Crystal record: RbYCl2Br2 (R3m)

The starting structure is that of BaCl2 (Fm-3m), with Ba replaced by equal parts of Rb and Y and half of the Cl replaced by Br in one ordered arrangement.

Method
Structure relaxed by r2SCAN in the program VASP. Also run on that structure: G0W0@PBE (VASP). Relaxed separately: PBEsol (VASP).

Computing times, on virtual CPUs of a shared Intel Xeon server
Method | k-points | One run
r2SCAN (VASP) | 6×6×6 | not given
PBEsol (VASP) | 6×6×6 | not given
r2SCAN (GPAW) | 6×6×6 | 7.3 min on 6 CPUs
HSE06@PBE (GPAW) | 3×3×3 | 2.1 min on 2 CPUs
G0W0@PBE (VASP) | 3×3×3 | not given
One run is the wall time to compute the 6-atom cell from scratch, at fixed geometry with those k-points, plus any analysis of its bands, orbitals and charges, which differs between methods.

A machine-learned potential finds that this structure, once disturbed, distorts and gains at least 43 meV per atom. The G0W0@PBE k-mesh misses a band edge, which was reached by a step of 0.12 eV along the r2SCAN bands. The formation energy's elemental references include the Br2 molecule.

Structure
The crystal is trigonal (R3m). Its primitive cell in POSCAR format:
RbYCl2Br2
1.0
2.5478 4.4128 0
-2.5478 4.4128 0
0 -2.9419 8.5825
Cl Br Rb Y
2 2 1 1
Direct
0.853 0.853 0.5589
0.3967 0.3967 0.1901
0.6056 0.6056 0.8168
0.1423 0.1423 0.4269
0.0041 0.0041 0.0122
0.4984 0.4984 0.4951

Properties
Method | Band gap (eV) | Formation energy (eV/atom) | Volume per atom (Å³) | Harmonic-mean hole mass (m_e)
r2SCAN | 4.57 | −2.303 | 32.16 | 1.33
G0W0@PBE | 6.44 | n/a | n/a | n/a
PBEsol | 4.02 | −2.064 | 31.14 | 1.18

In r2SCAN the valence edge is mainly Br p and Cl p; the conduction edge is mainly Y d.

Stability
At 0 K, the machine-learned potential PET-OMat-S finds it unstable against strain.